Relaxed structures: BaAgBi

Superlattices of BaAgBi and BaAgSb were built with (0001) interfaces. Each has n planes of Bi and then n of Sb, and n was varied. Each stands free: its atoms and lattice relaxed, so the two kinds of layer share one in-plane lattice. The two pure crystals are given unstrained, in the same structure.

Ba2Ag2BiSb (P-6m2), 1 + 1 superlattice, relaxed in r2SCAN (VASP):
{"group": "P-6m2", "cell": {"a": 4.923, "c": 9.332}, "sites": [["Ag", "1b", 0, 0, 0.5], ["Ag", "1c", "1/3", "2/3", 0], ["Ba", "2i", "2/3", "1/3", 0.2472], ["Bi", "1d", "1/3", "2/3", 0.5], ["Sb", "1a", 0, 0, 0]]}
